Relaxed structures: Sr2BiSbO4BrCl

Hydrostatic pressure was applied to Sr2BiSbO4BrCl. The atoms and the lattice relaxed at each pressure.

Sr2BiSbO4BrCl (Pm), relaxed in TPSS (VASP):
{"group": "Pm", "cell": {"a": 7.016, "b": 4.232, "c": 7.845, "beta": 103.89}, "sites": [["Bi", "1b", 0.8304, 0.5, 0.0887], ["Br", "1b", 0.4375, 0.5, 0.7002], ["Cl", "1a", 0.5828, 0, 0.3199], ["O", "1a", 0.9512, 0, 0.0732], ["O", "1a", 0.9963, 0, 0.6605], ["O", "1b", 0.0148, 0.5, 0.3439], ["O", "1b", 0.032, 0.5, 0.9088], ["Sb", "1a", 0.1418, 0, 0.909], ["Sr", "1a", 0.191, 0, 0.421], ["Sr", "1b", 0.8223, 0.5, 0.5747]]}

Sr2BiSbO4BrCl (Pm), relaxed in WC (SIESTA):
{"group": "Pm", "cell": {"a": 6.819, "b": 4.239, "c": 7.79, "beta": 104.26}, "sites": [["Bi", "1b", 0.8214, 0.5, 0.0887], ["Br", "1b", 0.4334, 0.5, 0.7041], ["Cl", "1a", 0.5836, 0, 0.3133], ["O", "1a", 0.9564, 0, 0.0816], ["O", "1a", 0.9974, 0, 0.655], ["O", "1b", 0.0132, 0.5, 0.3493], ["O", "1b", 0.0318, 0.5, 0.9059], ["Sb", "1a", 0.1526, 0, 0.9088], ["Sr", "1a", 0.187, 0, 0.4153], ["Sr", "1b", 0.8233, 0.5, 0.5781]]}

Sr2BiSbO4BrCl (Pm), at 2 GPa, relaxed in HSE06 (VASP):
{"group": "Pm", "cell": {"a": 6.813, "b": 4.181, "c": 7.725, "beta": 104.25}, "sites": [["Bi", "1b", 0.8245, 0.5, 0.0855], ["Br", "1b", 0.4365, 0.5, 0.6999], ["Cl", "1a", 0.5816, 0, 0.3173], ["O", "1a", 0.9477, 0, 0.0714], ["O", "1a", 0.9992, 0, 0.6641], ["O", "1b", 0.0122, 0.5, 0.3399], ["O", "1b", 0.0363, 0.5, 0.9133], ["Sb", "1a", 0.1477, 0, 0.9138], ["Sr", "1a", 0.1917, 0, 0.4193], ["Sr", "1b", 0.8227, 0.5, 0.5754]]}

Sr2BiSbO4BrCl (Pm), at 2 GPa, relaxed in PBEsol (VASP):
{"group": "Pm", "cell": {"a": 6.673, "b": 4.171, "c": 7.677, "beta": 104.4}, "sites": [["Bi", "1b", 0.8175, 0.5, 0.0854], ["Br", "1b", 0.4332, 0.5, 0.7028], ["Cl", "1a", 0.5834, 0, 0.3136], ["O", "1a", 0.9483, 0, 0.0741], ["O", "1a", 0.9998, 0, 0.6608], ["O", "1b", 0.0124, 0.5, 0.3434], ["O", "1b", 0.0376, 0.5, 0.9119], ["Sb", "1a", 0.1544, 0, 0.914], ["Sr", "1a", 0.1909, 0, 0.4171], ["Sr", "1b", 0.8224, 0.5, 0.5769]]}

Sr2BiSbO4BrCl (Pm), at 2 GPa, relaxed in r2SCAN (VASP):
{"group": "Pm", "cell": {"a": 6.77, "b": 4.192, "c": 7.72, "beta": 104.2}, "sites": [["Bi", "1b", 0.8194, 0.5, 0.085], ["Br", "1b", 0.4342, 0.5, 0.698], ["Cl", "1a", 0.586, 0, 0.3186], ["O", "1a", 0.0016, 0, 0.6649], ["O", "1a", 0.9449, 0, 0.0707], ["O", "1b", 0.0118, 0.5, 0.3398], ["O", "1b", 0.0369, 0.5, 0.9134], ["Sb", "1a", 0.1495, 0, 0.9155], ["Sr", "1a", 0.1915, 0, 0.417], ["Sr", "1b", 0.8243, 0.5, 0.5771]]}

Sr2BiSbO4BrCl (Pm), at 2 GPa, relaxed in TPSS (VASP):
{"group": "Pm", "cell": {"a": 6.798, "b": 4.202, "c": 7.75, "beta": 104.11}, "sites": [["Bi", "1b", 0.8206, 0.5, 0.0862], ["Br", "1b", 0.4344, 0.5, 0.7021], ["Cl", "1a", 0.5845, 0, 0.3154], ["O", "1a", 0.9475, 0, 0.0728], ["O", "1a", 0.9994, 0, 0.6617], ["O", "1b", 0.0134, 0.5, 0.3433], ["O", "1b", 0.0361, 0.5, 0.9113], ["Sb", "1a", 0.1498, 0, 0.913], ["Sr", "1a", 0.1909, 0, 0.4175], ["Sr", "1b", 0.8234, 0.5, 0.5769]]}

Sr2BiSbO4BrCl (Pm), at 2 GPa, relaxed in WC (SIESTA):
{"group": "Pm", "cell": {"a": 6.632, "b": 4.214, "c": 7.717, "beta": 104.67}, "sites": [["Bi", "1b", 0.8131, 0.5, 0.0861], ["Br", "1b", 0.4309, 0.5, 0.7047], ["Cl", "1a", 0.5844, 0, 0.31], ["O", "1a", 0.9524, 0, 0.0799], ["O", "1a", 0.9995, 0, 0.6562], ["O", "1b", 0.0126, 0.5, 0.3487], ["O", "1b", 0.036, 0.5, 0.9085], ["Sb", "1a", 0.1598, 0, 0.9126], ["Sr", "1a", 0.1875, 0, 0.4137], ["Sr", "1b", 0.8238, 0.5, 0.5794]]}

Sr2BiSbO4BrCl (Pm), at 4 GPa, relaxed in HSE06 (VASP):
{"group": "Pm", "cell": {"a": 6.645, "b": 4.156, "c": 7.66, "beta": 104.36}, "sites": [["Bi", "1b", 0.8171, 0.5, 0.0838], ["Br", "1b", 0.4332, 0.5, 0.7003], ["Cl", "1a", 0.584, 0, 0.3154], ["O", "1a", 0.0014, 0, 0.665], ["O", "1a", 0.9449, 0, 0.0709], ["O", "1b", 0.0111, 0.5, 0.3392], ["O", "1b", 0.0394, 0.5, 0.9151], ["Sb", "1a", 0.1538, 0, 0.9165], ["Sr", "1a", 0.1914, 0, 0.4167], ["Sr", "1b", 0.8235, 0.5, 0.5771]]}

Sr2BiSbO4BrCl (Pm), at 4 GPa, relaxed in PBEsol (VASP):
{"group": "Pm", "cell": {"a": 6.509, "b": 4.15, "c": 7.621, "beta": 104.59}, "sites": [["Bi", "1b", 0.81, 0.5, 0.0833], ["Br", "1b", 0.4298, 0.5, 0.7023], ["Cl", "1a", 0.586, 0, 0.3123], ["O", "1a", 0.0019, 0, 0.6622], ["O", "1a", 0.945, 0, 0.0729], ["O", "1b", 0.0115, 0.5, 0.3423], ["O", "1b", 0.0411, 0.5, 0.9143], ["Sb", "1a", 0.1607, 0, 0.9171], ["Sr", "1a", 0.1906, 0, 0.4148], ["Sr", "1b", 0.8234, 0.5, 0.5785]]}

Sr2BiSbO4BrCl (Pm), at 4 GPa, relaxed in r2SCAN (VASP):
{"group": "Pm", "cell": {"a": 6.604, "b": 4.17, "c": 7.662, "beta": 104.33}, "sites": [["Bi", "1b", 0.8118, 0.5, 0.083], ["Br", "1b", 0.431, 0.5, 0.6979], ["Cl", "1a", 0.5887, 0, 0.3177], ["O", "1a", 0.0041, 0, 0.6661], ["O", "1a", 0.9414, 0, 0.0695], ["O", "1b", 0.0108, 0.5, 0.3386], ["O", "1b", 0.0402, 0.5, 0.9155], ["Sb", "1a", 0.1553, 0, 0.9183], ["Sr", "1a", 0.1911, 0, 0.4144], ["Sr", "1b", 0.8256, 0.5, 0.5789]]}

Sr2BiSbO4BrCl (Pm), at 4 GPa, relaxed in TPSS (VASP):
{"group": "Pm", "cell": {"a": 6.619, "b": 4.178, "c": 7.684, "beta": 104.31}, "sites": [["Bi", "1b", 0.8124, 0.5, 0.084], ["Br", "1b", 0.4308, 0.5, 0.7019], ["Cl", "1a", 0.5872, 0, 0.3137], ["O", "1a", 0.0019, 0, 0.663], ["O", "1a", 0.944, 0, 0.0717], ["O", "1b", 0.0124, 0.5, 0.3422], ["O", "1b", 0.0398, 0.5, 0.9138], ["Sb", "1a", 0.1564, 0, 0.9162], ["Sr", "1a", 0.1906, 0, 0.4147], ["Sr", "1b", 0.8246, 0.5, 0.5787]]}

Sr2BiSbO4BrCl (Pm), at 4 GPa, relaxed in WC (SIESTA):
{"group": "Pm", "cell": {"a": 6.469, "b": 4.194, "c": 7.666, "beta": 104.97}, "sites": [["Bi", "1b", 0.8056, 0.5, 0.0836], ["Br", "1b", 0.4274, 0.5, 0.7035], ["Cl", "1a", 0.5866, 0, 0.3091], ["O", "1a", 0.0011, 0, 0.6578], ["O", "1a", 0.9488, 0, 0.0782], ["O", "1b", 0.0121, 0.5, 0.3475], ["O", "1b", 0.0402, 0.5, 0.9115], ["Sb", "1a", 0.1662, 0, 0.916], ["Sr", "1a", 0.1875, 0, 0.412], ["Sr", "1b", 0.8246, 0.5, 0.5806]]}

Sr2BiSbO4BrCl (Pm), at 8 GPa, relaxed in HSE06 (VASP):
{"group": "Pm", "cell": {"a": 6.36, "b": 4.122, "c": 7.577, "beta": 104.59}, "sites": [["Bi", "1b", 0.804, 0.5, 0.0804], ["Br", "1b", 0.4267, 0.5, 0.6986], ["Cl", "1a", 0.5902, 0, 0.3152], ["O", "1a", 0.0051, 0, 0.6675], ["O", "1a", 0.9388, 0, 0.0687], ["O", "1b", 0.0095, 0.5, 0.3367], ["O", "1b", 0.0451, 0.5, 0.9189], ["Sb", "1a", 0.1642, 0, 0.9212], ["Sr", "1a", 0.1901, 0, 0.4126], ["Sr", "1b", 0.8262, 0.5, 0.5801]]}

Sr2BiSbO4BrCl (Pm), at 8 GPa, relaxed in PBEsol (VASP):
{"group": "Pm", "cell": {"a": 6.214, "b": 4.124, "c": 7.553, "beta": 104.94}, "sites": [["Bi", "1b", 0.7958, 0.5, 0.0792], ["Br", "1b", 0.4225, 0.5, 0.6989], ["Cl", "1a", 0.5932, 0, 0.3137], ["O", "1a", 0.0054, 0, 0.6656], ["O", "1a", 0.9376, 0, 0.0693], ["O", "1b", 0.0101, 0.5, 0.339], ["O", "1b", 0.0481, 0.5, 0.9194], ["Sb", "1a", 0.1717, 0, 0.9225], ["Sr", "1a", 0.1887, 0, 0.4108], ["Sr", "1b", 0.8269, 0.5, 0.5816]]}

Sr2BiSbO4BrCl (Pm), at 8 GPa, relaxed in r2SCAN (VASP):
{"group": "Pm", "cell": {"a": 6.313, "b": 4.142, "c": 7.587, "beta": 104.58}, "sites": [["Bi", "1b", 0.798, 0.5, 0.0793], ["Br", "1b", 0.4246, 0.5, 0.6955], ["Cl", "1a", 0.5955, 0, 0.3187], ["O", "1a", 0.0078, 0, 0.6693], ["O", "1a", 0.9339, 0, 0.0663], ["O", "1b", 0.0095, 0.5, 0.3353], ["O", "1b", 0.0466, 0.5, 0.9201], ["Sb", "1a", 0.1656, 0, 0.9234], ["Sr", "1a", 0.1891, 0, 0.4101], ["Sr", "1b", 0.8294, 0.5, 0.582]]}

Sr2BiSbO4BrCl (Pm), at 8 GPa, relaxed in TPSS (VASP):
{"group": "Pm", "cell": {"a": 6.3, "b": 4.15, "c": 7.608, "beta": 104.66}, "sites": [["Bi", "1b", 0.797, 0.5, 0.0796], ["Br", "1b", 0.4233, 0.5, 0.6985], ["Cl", "1a", 0.5948, 0, 0.3151], ["O", "1a", 0.0061, 0, 0.6666], ["O", "1a", 0.936, 0, 0.068], ["O", "1b", 0.0107, 0.5, 0.3386], ["O", "1b", 0.047, 0.5, 0.9192], ["Sb", "1a", 0.1681, 0, 0.9222], ["Sr", "1a", 0.1886, 0, 0.41], ["Sr", "1b", 0.8285, 0.5, 0.5821]]}

Sr2BiSbO4BrCl (Pm), at 8 GPa, relaxed in WC (SIESTA):
{"group": "Pm", "cell": {"a": 6.175, "b": 4.172, "c": 7.598, "beta": 105.42}, "sites": [["Bi", "1b", 0.7915, 0.5, 0.0792], ["Br", "1b", 0.4201, 0.5, 0.6992], ["Cl", "1a", 0.5933, 0, 0.3111], ["O", "1a", 0.0037, 0, 0.6615], ["O", "1a", 0.9407, 0, 0.0736], ["O", "1b", 0.0113, 0.5, 0.3442], ["O", "1b", 0.0482, 0.5, 0.9174], ["Sb", "1a", 0.1776, 0, 0.9217], ["Sr", "1a", 0.1858, 0, 0.4088], ["Sr", "1b", 0.8278, 0.5, 0.5833]]}
